Relaxed structures: Mg15ReC24

A second Re atom was put on Mg sites at different distances from the first, in Re-doped Mg2C3. All runs used one cell of 40 atoms, in which the atoms and the lattice relaxed.

Mg15ReC24 (Cm), spin-polarized, relaxed in r2SCAN:
{"group": "Cm", "cell": {"a": 10.508, "b": 14.707, "c": 8.308, "beta": 129.17}, "sites": [["C", "2a", 0.0095, 0.5, 0.0003], ["C", "2a", 0.0112, 0, 0.0507], ["C", "2a", 0.1652, 0, 0.1021], ["C", "2a", 0.1721, 0.5, 0.1186], ["C", "2a", 0.3364, 0.5, 0.8931], ["C", "2a", 0.3452, 0, 0.8797], ["C", "4b", 0.0005, 0.3734, 0.4983], ["C", "4b", 0.0346, 0.1168, 0.3763], ["C", "4b", 0.0478, 0.3735, 0.3837], ["C", "4b", 0.1609, 0.248, 0.1172], ["C", "4b", 0.3369, 0.2496, 0.8826], ["C", "4b", 0.453, 0.3753, 0.6197], ["C", "4b", 0.4533, 0.1266, 0.6129], ["C", "4b", 0.4926, 0.3771, 0.5], ["C", "4b", 0.499, 0.2505, 0.9999], ["Mg", "2a", 0.0898, 0.5, 0.788], ["Mg", "2a", 0.1022, 0, 0.7992], ["Mg", "2a", 0.4076, 0, 0.2044], ["Mg", "4b", 0.0927, 0.2509, 0.7947], ["Mg", "4b", 0.1973, 0.3751, 0.2849], ["Mg", "4b", 0.1977, 0.1177, 0.2875], ["Mg", "4b", 0.2983, 0.377, 0.7133], ["Mg", "4b", 0.301, 0.1249, 0.7064], ["Mg", "4b", 0.4065, 0.2504, 0.2067], ["Re", "2a", 0.4164, 0.5, 0.1959]]}

Mg15ReC24 (Cm), spin-polarized, relaxed in PBEsol (doubtful):
{"group": "Cm", "cell": {"a": 10.47, "b": 14.635, "c": 8.311, "beta": 128.99}, "sites": [["C", "2a", 0.1533, 0.5, 0.1172], ["C", "2a", 0.1669, 0, 0.1095], ["C", "2a", 0.3244, 0, 0.8849], ["C", "2a", 0.3369, 0.5, 0.8947], ["C", "2a", 0.488, 0, 0.0004], ["C", "2a", 0.4935, 0.5, 0.9537], ["C", "4b", 0.0001, 0.3731, 0.5029], ["C", "4b", 0.0005, 0.2497, 0.9994], ["C", "4b", 0.0054, 0.1216, 0.4982], ["C", "4b", 0.0461, 0.1244, 0.3782], ["C", "4b", 0.0477, 0.3729, 0.3877], ["C", "4b", 0.1634, 0.2499, 0.1177], ["C", "4b", 0.3377, 0.2514, 0.8811], ["C", "4b", 0.4527, 0.1266, 0.6183], ["C", "4b", 0.4656, 0.3854, 0.6246], ["Mg", "2a", 0.0926, 0.5, 0.7961], ["Mg", "2a", 0.3975, 0.5, 0.1993], ["Mg", "2a", 0.4132, 0, 0.2171], ["Mg", "4b", 0.093, 0.2485, 0.7936], ["Mg", "4b", 0.1991, 0.3751, 0.2924], ["Mg", "4b", 0.2027, 0.1229, 0.2884], ["Mg", "4b", 0.3003, 0.1242, 0.7136], ["Mg", "4b", 0.3016, 0.3809, 0.711], ["Mg", "4b", 0.4071, 0.2494, 0.2039], ["Re", "2a", 0.0877, 0, 0.8056]]}

Mg7ReC12 (C2/m), close pair, relaxed in r2SCAN:
{"group": "C2/m", "cell": {"a": 10.671, "b": 14.293, "c": 8.374, "beta": 129.22}, "sites": [["C", "4e", 0.25, 0.25, 0], ["C", "4i", 0.1864, 0.5, 0.0975], ["C", "4i", 0.1921, 0, 0.104], ["C", "4i", 0.2064, 0, 0.9387], ["C", "8j", 0.0845, 0.3732, 0.3846], ["C", "8j", 0.0955, 0.1148, 0.3815], ["C", "8j", 0.2057, 0.2522, 0.1164], ["C", "8j", 0.2423, 0.3788, 0.4976], ["Mg", "4i", 0.0507, 0.5, 0.2011], ["Mg", "8j", 0.0497, 0.2469, 0.2031], ["Mg", "8j", 0.1542, 0.1173, 0.7077], ["Mg", "8j", 0.1601, 0.3753, 0.7097], ["Re", "4i", 0.0235, 0, 0.168]]}

Mg7ReC12 (C2/m), close pair, relaxed in PBEsol:
{"group": "C2/m", "cell": {"a": 10.636, "b": 14.158, "c": 8.392, "beta": 128.96}, "sites": [["C", "4e", 0.25, 0.25, 0], ["C", "4i", 0.1848, 0, 0.0985], ["C", "4i", 0.1874, 0.5, 0.0947], ["C", "4i", 0.2031, 0, 0.9392], ["C", "8j", 0.0829, 0.3733, 0.3833], ["C", "8j", 0.0956, 0.1142, 0.3825], ["C", "8j", 0.2056, 0.2519, 0.1169], ["C", "8j", 0.2414, 0.3795, 0.4959], ["Mg", "4i", 0.0514, 0.5, 0.2003], ["Mg", "8j", 0.0486, 0.2465, 0.2019], ["Mg", "8j", 0.1528, 0.1176, 0.7066], ["Mg", "8j", 0.1607, 0.376, 0.7088], ["Re", "4i", 0.0319, 0, 0.1769]]}

Mg7ReC12 (P1), middle pair, relaxed in r2SCAN:
40
Lattice="-5.2204 6.5851 0.0002 -5.2351 -6.5957 0.0004 5.2275 0.0057 7.0702" pbc="T T T"
Mg -7.276 -1.41 0.041
Mg -2.068 -1.299 0.019
C -9.304 -0.732 0.013
C -4.212 -0.723 0.041
C -5.326 0.001 0.027
Mg -3.165 1.344 0.085
C -3.6 -4.172 1.447
C -2.557 -3.358 1.601
C -1.489 -2.591 1.725
Mg -0.528 1.896 1.688
Mg -4.615 4.579 1.748
C -6.715 -2.599 1.81
Mg -4.623 -2.01 1.789
Mg -5.756 1.89 1.849
C -2.549 3.231 1.934
C -3.593 2.418 2.086
Mg -3.173 -5.248 3.45
Mg -2.049 -1.402 3.496
C -4.079 -0.725 3.525
C 1.016 -0.72 3.496
C -0.097 0.006 3.508
C -1.212 0.734 3.542
Mg -2.06 5.289 3.516
C -5.069 0.251 3.628
C -6.358 0.691 3.551
Re -3.209 1.139 4.018
Mg -0.597 -4.625 5.299
C -2.671 -3.314 5.303
C -1.592 -2.557 5.303
Mg -4.629 -1.925 5.303
Mg 0.457 -1.851 5.303
Mg -0.611 1.971 5.302
C 1.485 2.511 5.302
C -3.748 2.782 5.304
C -2.579 3.447 5.305
C -1.474 4.15 5.304
Re -3.209 1.142 6.591
C -5.069 0.245 6.98
C -1.215 0.734 7.063
C 4.101 0.703 7.052

Mg7ReC12 (P1), middle pair, relaxed in PBEsol:
40
Lattice="-5.2217 6.5979 0.0001 -5.2497 -6.6191 0.0001 5.2357 0.0111 6.9854" pbc="T T T"
Mg -7.285 -1.418 0.042
Mg -2.085 -1.295 0.012
C -9.304 -0.722 0.006
C -4.221 -0.725 0.045
C -5.343 0.001 0.031
Mg -3.171 1.337 0.095
C -3.604 -4.197 1.387
C -2.559 -3.373 1.557
C -1.488 -2.609 1.696
Mg -0.523 1.905 1.673
Mg -4.618 4.582 1.715
C -6.723 -2.62 1.797
Mg -4.632 -2.026 1.779
Mg -5.759 1.894 1.821
C -2.545 3.234 1.935
C -3.59 2.411 2.106
Mg -3.185 -5.272 3.397
C 1.014 -0.715 3.448
Mg -2.049 -1.406 3.451
C -4.068 -0.71 3.488
C -0.106 0.012 3.461
C -6.371 0.677 3.504
C -1.237 0.726 3.51
Mg -2.071 5.313 3.48
C -5.069 0.264 3.582
Re -3.212 1.159 3.927
Mg -0.595 -4.636 5.237
C -2.676 -3.329 5.239
C -1.588 -2.573 5.239
Mg -4.645 -1.945 5.239
Mg 0.461 -1.872 5.239
Mg -0.617 1.989 5.239
C 1.488 2.52 5.239
C -3.749 2.763 5.24
C -2.576 3.434 5.239
C -1.47 4.151 5.239
Re -3.211 1.16 6.553
C -5.069 0.262 6.898
C -1.238 0.726 6.969
C 4.102 0.7 6.973

Mg7ReC12 (Cm), far pair, spin-polarized, relaxed in r2SCAN:
{"group": "Cm", "cell": {"a": 10.459, "b": 14.518, "c": 8.282, "beta": 128.72}, "sites": [["C", "2a", 0.0367, 0, 0.0347], ["C", "2a", 0.053, 0.5, 0.9026], ["C", "2a", 0.0656, 0, 0.8888], ["C", "2a", 0.4129, 0.5, 0.0519], ["C", "2a", 0.4413, 0, 0.1168], ["C", "2a", 0.4947, 0, 0.006], ["C", "4b", 0.003, 0.2506, 0.0024], ["C", "4b", 0.0097, 0.4062, 0.5312], ["C", "4b", 0.0465, 0.25, 0.8829], ["C", "4b", 0.1592, 0.1266, 0.6023], ["C", "4b", 0.1733, 0.3806, 0.6403], ["C", "4b", 0.3371, 0.3737, 0.3877], ["C", "4b", 0.3426, 0.112, 0.3681], ["C", "4b", 0.4594, 0.2502, 0.1217], ["C", "4b", 0.4978, 0.3739, 0.4953], ["Mg", "2a", 0.1994, 0, 0.7767], ["Mg", "2a", 0.3041, 0.5, 0.2082], ["Mg", "4b", 0.0874, 0.1158, 0.274], ["Mg", "4b", 0.0901, 0.3746, 0.3061], ["Mg", "4b", 0.2053, 0.2496, 0.7964], ["Mg", "4b", 0.3002, 0.2479, 0.2083], ["Mg", "4b", 0.4032, 0.1277, 0.6985], ["Mg", "4b", 0.4132, 0.3795, 0.7177], ["Re", "2a", 0.1512, 0.5, 0.7639], ["Re", "2a", 0.285, 0, 0.1845]]}

Mg7ReC12 (Cm), far pair, spin-polarized, relaxed in PBEsol (doubtful):
{"group": "Cm", "cell": {"a": 10.48, "b": 14.437, "c": 8.285, "beta": 128.87}, "sites": [["C", "2a", 0.0064, 0.5, 0.9945], ["C", "2a", 0.0624, 0.5, 0.8861], ["C", "2a", 0.0896, 0, 0.9534], ["C", "2a", 0.4337, 0.5, 0.1114], ["C", "2a", 0.4452, 0, 0.0951], ["C", "2a", 0.4631, 0.5, 0.965], ["C", "4b", 0.0026, 0.1263, 0.5053], ["C", "4b", 0.0409, 0.2498, 0.8779], ["C", "4b", 0.1572, 0.3896, 0.6302], ["C", "4b", 0.1639, 0.1267, 0.6129], ["C", "4b", 0.3257, 0.1194, 0.3589], ["C", "4b", 0.3409, 0.3731, 0.3988], ["C", "4b", 0.4527, 0.2499, 0.1164], ["C", "4b", 0.4893, 0.0939, 0.4677], ["C", "4b", 0.4967, 0.2492, 0.9971], ["Mg", "2a", 0.1947, 0, 0.791], ["Mg", "2a", 0.3023, 0.5, 0.2257], ["Mg", "4b", 0.0869, 0.1207, 0.2826], ["Mg", "4b", 0.097, 0.3723, 0.3013], ["Mg", "4b", 0.1993, 0.253, 0.7914], ["Mg", "4b", 0.2945, 0.2505, 0.2028], ["Mg", "4b", 0.4098, 0.1252, 0.6942], ["Mg", "4b", 0.412, 0.3845, 0.726], ["Re", "2a", 0.2156, 0.5, 0.8173], ["Re", "2a", 0.3482, 0, 0.2333]]}
